Relaxed structures: La4AgAuCu2Se8

A uniaxial stress strained La4AgAuCu2Se8 along [010]. Positive strain is tensile. Indices refer to the conventional cell of the ordered crystal (P2). The atoms and the rest of the lattice relaxed, so that the only stress is the imposed one.

La4AgAuCu2Se8 (P2), -3% uniaxial strain along [010], relaxed in PBEsol (VASP):
{"group": "P2", "cell": {"a": 7.61, "b": 6.242, "c": 7.819, "beta": 90.19}, "sites": [["Ag", "1b", 0, 0.0191, 0.5], ["Au", "1a", 0, 0.0025, 0], ["Cu", "1c", 0.5, 0.9755, 0], ["Cu", "1d", 0.5, 0.9766, 0.5], ["La", "2e", 0.2139, 0.6713, 0.7529], ["La", "2e", 0.2855, 0.3352, 0.2499], ["Se", "1a", 0, 0.4196, 0], ["Se", "1b", 0, 0.428, 0.5], ["Se", "1c", 0.5, 0.5916, 0], ["Se", "1d", 0.5, 0.594, 0.5], ["Se", "2e", 0.1734, 0.8673, 0.2508], ["Se", "2e", 0.359, 0.1227, 0.7491]]}

La4AgAuCu2Se8 (P2), -1.5% uniaxial strain along [010], relaxed in PBEsol (VASP):
{"group": "P2", "cell": {"a": 7.594, "b": 6.338, "c": 7.75, "beta": 90.21}, "sites": [["Ag", "1b", 0, 0.0242, 0.5], ["Au", "1a", 0, 0.0058, 0], ["Cu", "1c", 0.5, 0.9707, 0], ["Cu", "1d", 0.5, 0.9718, 0.5], ["La", "2e", 0.2113, 0.675, 0.753], ["La", "2e", 0.2876, 0.3328, 0.2499], ["Se", "1a", 0, 0.4194, 0], ["Se", "1b", 0, 0.4281, 0.5], ["Se", "1c", 0.5, 0.5914, 0], ["Se", "1d", 0.5, 0.5939, 0.5], ["Se", "2e", 0.1751, 0.8708, 0.2512], ["Se", "2e", 0.3578, 0.1188, 0.749]]}

La4AgAuCu2Se8 (P2), +1.5% uniaxial strain along [010], relaxed in PBEsol (VASP):
{"group": "P2", "cell": {"a": 7.565, "b": 6.531, "c": 7.617, "beta": 90.25}, "sites": [["Ag", "1b", 0, 0.0353, 0.5], ["Au", "1a", 0, 0.0132, 0], ["Cu", "1c", 0.5, 0.961, 0], ["Cu", "1d", 0.5, 0.9616, 0.5], ["La", "2e", 0.2062, 0.6821, 0.7532], ["La", "2e", 0.2921, 0.3273, 0.25], ["Se", "1a", 0, 0.4196, 0], ["Se", "1b", 0, 0.4292, 0.5], ["Se", "1c", 0.5, 0.5905, 0], ["Se", "1d", 0.5, 0.5928, 0.5], ["Se", "2e", 0.178, 0.8786, 0.2522], ["Se", "2e", 0.3558, 0.1104, 0.7488]]}

La4AgAuCu2Se8 (P2), +3% uniaxial strain along [010], relaxed in PBEsol (VASP):
{"group": "P2", "cell": {"a": 7.551, "b": 6.628, "c": 7.553, "beta": 90.27}, "sites": [["Ag", "1b", 0, 0.0408, 0.5], ["Au", "1a", 0, 0.0173, 0], ["Cu", "1c", 0.5, 0.9562, 0], ["Cu", "1d", 0.5, 0.9565, 0.5], ["La", "2e", 0.2039, 0.6854, 0.7532], ["La", "2e", 0.2943, 0.3246, 0.25], ["Se", "1a", 0, 0.4201, 0], ["Se", "1b", 0, 0.4298, 0.5], ["Se", "1c", 0.5, 0.5899, 0], ["Se", "1d", 0.5, 0.5921, 0.5], ["Se", "2e", 0.1793, 0.8825, 0.2527], ["Se", "2e", 0.3549, 0.1062, 0.7487]]}

La4AgAuCu2Se8 (P2), +3% uniaxial strain along [010], other dimensions held, relaxed in PBEsol (VASP):
{"group": "P2", "cell": {"a": 7.578, "b": 6.628, "c": 7.683, "beta": 90.23}, "sites": [["Ag", "1b", 0, 0.0419, 0.5], ["Au", "1a", 0, 0.0167, 0], ["Cu", "1c", 0.5, 0.9554, 0], ["Cu", "1d", 0.5, 0.9555, 0.5], ["La", "2e", 0.2058, 0.684, 0.7535], ["La", "2e", 0.2921, 0.3267, 0.2498], ["Se", "1a", 0, 0.4215, 0], ["Se", "1b", 0, 0.4321, 0.5], ["Se", "1c", 0.5, 0.5885, 0], ["Se", "1d", 0.5, 0.5904, 0.5], ["Se", "2e", 0.1739, 0.885, 0.2524], ["Se", "2e", 0.3601, 0.1034, 0.7488]]}
